Relaxed structures: Ba2InO3Br

One point defect at a time was put into Ba2InO3Br: O vacancy (next to 1 In); O vacancy (next to 2 In). The perfect cell has 28 atoms. Its lattice was held, and the atoms relaxed.

Ba2InO3Br (P4/nmm), relaxed in r2SCAN+D3(BJ)-ATM:
{"group": "P4/nmm", "origin": 2, "cell": {"a": 4.251, "c": 15.485}, "sites": [["Ba", "2c", 0.25, 0.25, 0.6607], ["Ba", "2c", 0.25, 0.25, 0.9083], ["Br", "2c", 0.25, 0.25, 0.4238], ["In", "2c", 0.25, 0.25, 0.2065], ["O", "2c", 0.25, 0.25, 0.0719], ["O", "4f", 0.25, 0.75, 0.229]]}

A neutral O vacancy (next to 1 In) in Ba2InO3Br (P4/nmm), 28-atom cell, relaxed in HSE06:
27
Lattice="-4.2487 4.2487 0 -4.2487 -4.2487 0 4.2487 0 15.7721" pbc="T T T"
O -4.249 -2.124 1.088
O -4.249 2.124 1.088
Ba -6.373 0 1.362
Ba -2.124 0 1.556
In -4.249 -2.124 3.175
In -4.249 2.124 3.175
O -2.124 -2.099 3.511
O -4.224 0 3.511
O -0.025 0 3.511
O -2.124 2.099 3.511
Ba -6.373 0 5.236
Ba -2.124 0 5.303
Br -4.249 -2.124 6.523
Br -4.249 2.124 6.523
Br -2.124 0 9.11
Br 2.124 0 9.077
Ba 0 -2.124 10.559
Ba 0 2.124 10.559
O -2.124 -2.116 12.265
O -4.241 0 12.265
O -0.008 0 12.265
O -2.124 2.116 12.265
In -2.124 0 12.574
In 2.124 0 12.94
Ba 0 -2.124 14.269
Ba 0 2.124 14.269
O -2.124 0 14.669

A neutral O vacancy (next to 1 In) in Ba2InO3Br (P4/nmm), 28-atom cell, relaxed in PBEsol:
27
Lattice="-4.2397 4.2397 0 -4.2397 -4.2397 0 4.2397 0 15.3064" pbc="T T T"
O -4.24 -2.12 1.05
O -4.24 2.12 1.05
Ba -6.359 0 1.362
Ba -2.12 0 1.528
In -4.24 -2.12 3.147
In -4.24 2.12 3.147
O -2.12 -2.091 3.474
O -4.211 0 3.474
O -0.028 0 3.474
O -2.12 2.091 3.474
Ba -6.359 0 5.177
Ba -2.12 0 5.238
Br -4.24 -2.12 6.404
Br -4.24 2.12 6.404
Br 2.12 0 8.731
Br -2.12 0 8.769
Ba 0 -2.12 10.155
Ba 0 2.12 10.155
O -2.12 -2.119 11.833
O -4.239 0 11.833
O -0.001 0 11.833
O -2.12 2.119 11.833
In -2.12 0 12.13
In 2.12 0 12.543
Ba 0 -2.12 13.811
Ba 0 2.12 13.811
O -2.12 0 14.232

A neutral O vacancy (next to 1 In) in Ba2InO3Br (P4/nmm), 28-atom cell, relaxed in r2SCAN:
27
Lattice="-4.2607 4.2607 0 -4.2607 -4.2607 0 4.2607 0 15.6107" pbc="T T T"
O -4.261 -2.13 1.087
O -4.261 2.13 1.087
Ba -6.391 0 1.374
Ba -2.13 0 1.545
In -4.261 -2.13 3.183
In -4.261 2.13 3.183
O -2.13 -2.106 3.511
O -4.236 0 3.511
O -0.024 0 3.511
O -2.13 2.106 3.511
Ba -6.391 0 5.246
Ba -2.13 0 5.305
Br -4.261 -2.13 6.514
Br -4.261 2.13 6.514
Br 2.13 0 8.933
Br -2.13 0 8.962
Ba 0 -2.13 10.389
Ba 0 2.13 10.389
O -2.13 -2.124 12.099
O -4.254 0 12.099
O -0.006 0 12.099
O -2.13 2.124 12.099
In -2.13 0 12.402
In 2.13 0 12.789
Ba 0 -2.13 14.102
Ba 0 2.13 14.102
O -2.13 0 14.505

A neutral O vacancy (next to 1 In) in Ba2InO3Br (P4/nmm), 28-atom cell, relaxed in r2SCAN+D3(BJ)-ATM:
27
Lattice="-4.2506 4.2506 0 -4.2506 -4.2506 0 4.2506 0 15.485" pbc="T T T"
O -4.251 -2.125 1.079
O -4.251 2.125 1.079
Ba -6.376 0 1.373
Ba -2.125 0 1.524
In -4.251 -2.125 3.173
In -4.251 2.125 3.173
O -2.125 -2.101 3.498
O -4.227 0 3.498
O -0.024 0 3.498
O -2.125 2.101 3.498
Ba -6.376 0 5.23
Ba -2.125 0 5.283
Br -4.251 -2.125 6.485
Br -4.251 2.125 6.485
Br 2.125 0 8.842
Br -2.125 0 8.873
Ba 0 -2.125 10.28
Ba 0 2.125 10.28
O -2.125 -2.121 11.985
O -4.246 0 11.985
O -0.004 0 11.985
O -2.125 2.121 11.985
In -2.125 0 12.284
In 2.125 0 12.681
Ba 0 -2.125 13.982
Ba 0 2.125 13.982
O -2.125 0 14.386

A neutral O vacancy (next to 2 In) in Ba2InO3Br (P4/nmm), 28-atom cell, relaxed in HSE06:
27
Lattice="-4.2487 4.2487 0 -4.2487 -4.2487 0 4.2487 0 15.7721" pbc="T T T"
O -4.264 -1.85 1.092
O -4.264 2.002 1.09
Ba -6.26 -0.126 1.36
Ba -2.267 -0.126 1.36
In -4.264 -2.288 3.228
In -4.264 2.008 3.171
O -1.954 -1.861 3.629
O -4.264 -0.063 3.633
O -2.325 2.387 3.629
Ba -6.317 0.081 5.352
Ba -2.211 0.081 5.352
Br -4.264 2.251 6.709
Br -4.264 -2.078 6.804
Br -2.141 -0.002 9.195
Br 2.111 -0.002 9.195
Ba -0.015 -2.137 10.499
Ba -0.015 2.112 10.486
O -2.139 -2.148 12.211
O -4.264 -0.024 12.17
O -0.015 -0.022 12.246
O -2.14 2.101 12.211
In -2.142 -0.024 12.549
In 2.112 -0.024 12.549
Ba -0.015 -2.195 14.322
Ba -0.015 2.136 14.31
O -2.237 -0.036 14.628
O 2.207 -0.036 14.628

A neutral O vacancy (next to 2 In) in Ba2InO3Br (P4/nmm), 28-atom cell, relaxed in PBEsol:
27
Lattice="-4.2397 4.2397 0 -4.2397 -4.2397 0 4.2397 0 15.3064" pbc="T T T"
O -4.255 -1.838 1.069
O -4.255 1.96 1.075
Ba -6.219 -0.094 1.372
Ba -2.291 -0.094 1.372
In -4.255 -2.314 3.188
In -4.255 2.057 3.164
O -2.006 -1.925 3.586
O -4.255 -0.055 3.593
O -2.264 2.315 3.586
Ba -6.292 0.065 5.272
Ba -2.218 0.065 5.272
Br -4.255 -2.1 6.634
Br -4.255 2.243 6.554
Br -2.142 0.005 8.849
Br 2.112 0.005 8.849
Ba -0.015 -2.121 10.105
Ba -0.015 2.113 10.099
O -4.255 -0.013 11.74
O -2.134 -2.133 11.786
O -0.015 -0.012 11.825
O -2.136 2.106 11.786
In -2.137 -0.013 12.122
In 2.107 -0.013 12.122
Ba -0.015 -2.192 13.878
Ba -0.015 2.158 13.871
O -2.254 -0.028 14.207
O 2.224 -0.028 14.207

A neutral O vacancy (next to 2 In) in Ba2InO3Br (P4/nmm), 28-atom cell, relaxed in r2SCAN:
27
Lattice="-4.2607 4.2607 0 -4.2607 -4.2607 0 4.2607 0 15.6107" pbc="T T T"
O -4.276 -1.883 1.096
O -4.276 2.06 1.097
Ba -6.287 -0.12 1.375
Ba -2.265 -0.12 1.375
In -4.276 -2.315 3.226
In -4.276 2.029 3.186
O -1.984 -1.917 3.628
O -4.276 -0.07 3.607
O -2.307 2.343 3.628
Ba -6.333 0.07 5.342
Ba -2.219 0.07 5.342
Br -4.276 2.248 6.675
Br -4.276 -2.097 6.764
Br -2.152 0.006 9.053
Br 2.121 0.006 9.053
Ba -0.015 -2.132 10.341
Ba -0.015 2.124 10.333
O -4.276 -0.015 12.035
O -2.145 -2.145 12.055
O -0.015 -0.013 12.072
O -2.146 2.116 12.055
In -2.147 -0.015 12.387
In 2.116 -0.015 12.387
Ba -0.015 -2.176 14.164
Ba -0.015 2.131 14.153
O -2.194 -0.025 14.474
O 2.164 -0.025 14.474

A neutral O vacancy (next to 2 In) in Ba2InO3Br (P4/nmm), 28-atom cell, relaxed in r2SCAN+D3(BJ)-ATM:
27
Lattice="-4.2506 4.2506 0 -4.2506 -4.2506 0 4.2506 0 15.485" pbc="T T T"
O -4.266 -1.894 1.094
O -4.266 2.07 1.097
Ba -6.273 -0.114 1.377
Ba -2.258 -0.114 1.377
In -4.266 -2.32 3.218
In -4.266 2.034 3.182
O -1.99 -1.929 3.616
O -4.266 -0.07 3.588
O -2.29 2.322 3.616
Ba -6.318 0.065 5.321
Ba -2.214 0.065 5.321
Br -4.266 2.24 6.636
Br -4.266 -2.098 6.72
Br -2.148 0.008 8.957
Br 2.118 0.008 8.957
Ba -0.015 -2.124 10.234
Ba -0.015 2.121 10.228
O -2.14 -2.137 11.941
O -4.266 -0.012 11.926
O -2.141 2.113 11.941
O -0.015 -0.01 11.955
In -2.141 -0.012 12.273
In 2.111 -0.012 12.273
Ba -0.015 -2.167 14.046
Ba -0.015 2.127 14.036
O -2.18 -0.021 14.357
O 2.149 -0.021 14.357
